SnGeTiSiO8 (Imm2)

SnGeTiSiO8 was derived from SnGeSi2O8 (Imm2; itself made from SiO2 by substitution) by replacing 50% of the Si by Hf in an ordered pattern, then replacing Hf by Ti.

How was it computed?
The DFT code relaxed the cell in PBEsol, with the DFT code's soft PAW datasets, plane waves to 420 eV, Gaussian smearing of 0.02 eV. That geometry also served for the hybrid HSE06. A copy was also relaxed with the machine-learned potential SevenNet-l3i5.

Computing times, on virtual CPUs of a shared Intel Xeon (Granite Rapids) server
Method | k-points | One run
PBEsol | 5×5×5 | 49 s on 1 CPU
r2SCAN | 5×5×5 | 33 s on 1 CPU
HSE06 | 3×3×3 | 77 s on 1 CPU
SevenNet-l3i5 | n/a | under 1 s on 1 CPU
One run is the wall time to compute the 12-atom cell from scratch, at fixed geometry with those k-points, plus any analysis of its bands, orbitals and charges, which differs between methods.

The HSE06 k-mesh misses a band edge, which was reached by a step of 0.10 eV along the PBEsol bands.

Where are the atoms?
{"space_group": "Imm2 (No. 44)", "abc_angstrom": [6.358, 6.419, 5.838], "angles": [90, 90, 90], "sites": [["O", "4d", 0, 0.3183, 0.0124], ["O", "4c", 0.2071, 0, 0.2639], ["O", "4d", 0, 0.3153, 0.4861], ["O", "4c", 0.2125, 0, 0.737], ["Si", "2b", 0, 0.5, 0.2502], ["Ti", "2a", 0, 0, 0.5024], ["Ge", "2b", 0.5, 0, 0.2486], ["Sn", "2a", 0, 0, 0]]}

What is known of its stability?
At 0 K, PBEsol finds no imaginary vibration at the zone centre.

What does the calculation predict?
Property | PBEsol | HSE06 | SevenNet-l3i5
Band gap (eV) | 1.85 | 3.68 | n/a
Formation energy (eV/atom) | −2.268 | n/a | −2.146
Volume per atom (Å³) | 9.93 | n/a | 10.21
Bulk modulus (GPa) | 232 | n/a | 214
Harmonic-mean electron mass (m_e) | 1.412 | n/a | n/a

In PBEsol the gap is indirect; the valence edge is mainly O p; the conduction edge is mainly Ti d.